Relaxed structures: Nb6C5

In Nb6C5, every Nb atom was replaced by Mo, Hf or W. Each began in the structure of Nb6C5, and the atoms and the lattice relaxed within its symmetry.

Nb6C5 (C2/m), relaxed in PBE (CP2K):
{"group": "C2/m", "cell": {"a": 5.514, "b": 9.528, "c": 5.503, "beta": 109.67}, "sites": [["C", "2d", 0, 0.5, 0.5], ["C", "4g", 0, 0.3352, 0], ["C", "4h", 0, 0.1669, 0.5], ["Nb", "4i", 0.2356, 0.5, 0.2644], ["Nb", "8j", 0.2407, 0.3234, 0.7464]]}

Mo6C5 (C2/m), relaxed in LDA (VASP):
{"group": "C2/m", "cell": {"a": 5.284, "b": 9.18, "c": 5.256, "beta": 109.66}, "sites": [["C", "2d", 0, 0.5, 0.5], ["C", "4g", 0, 0.3332, 0], ["C", "4h", 0, 0.1596, 0.5], ["Mo", "4i", 0.2275, 0.5, 0.2634], ["Mo", "8j", 0.2392, 0.3222, 0.7406]]}

Hf6C5 (C2/m), relaxed in LDA (VASP):
{"group": "C2/m", "cell": {"a": 5.611, "b": 9.704, "c": 5.616, "beta": 109.53}, "sites": [["C", "2d", 0, 0.5, 0.5], ["C", "4g", 0, 0.3335, 0], ["C", "4h", 0, 0.1681, 0.5], ["Hf", "4i", 0.2405, 0.5, 0.2607], ["Hf", "8j", 0.2416, 0.327, 0.7463]]}

W6C5 (C2/m), relaxed in LDA (VASP):
{"group": "C2/m", "cell": {"a": 5.247, "b": 9.089, "c": 5.226, "beta": 109.38}, "sites": [["C", "2d", 0, 0.5, 0.5], ["C", "4g", 0, 0.3361, 0], ["C", "4h", 0, 0.174, 0.5], ["W", "4i", 0.2388, 0, 0.7688], ["W", "8j", 0.2301, 0.1576, 0.2305]]}

Hf6C5 (C2/m), held on the lattice of Nb6C5, relaxed in LDA (VASP):
{"group": "C2/m", "cell": {"a": 5.424, "b": 9.373, "c": 5.414, "beta": 109.64}, "sites": [["C", "2d", 0, 0.5, 0.5], ["C", "4g", 0, 0.3337, 0], ["C", "4h", 0, 0.169, 0.5], ["Hf", "4i", 0.2449, 0.5, 0.2573], ["Hf", "8j", 0.2458, 0.3301, 0.7487]]}

Hf6C5 (C2/m), held on the lattice of Nb6C5, relaxed in PBE (CP2K):
{"group": "C2/m", "cell": {"a": 5.514, "b": 9.528, "c": 5.503, "beta": 109.67}, "sites": [["C", "2d", 0, 0.5, 0.5], ["C", "4g", 0, 0.3335, 0], ["C", "4h", 0, 0.1685, 0.5], ["Hf", "4i", 0.2436, 0.5, 0.2583], ["Hf", "8j", 0.2446, 0.3292, 0.7479]]}
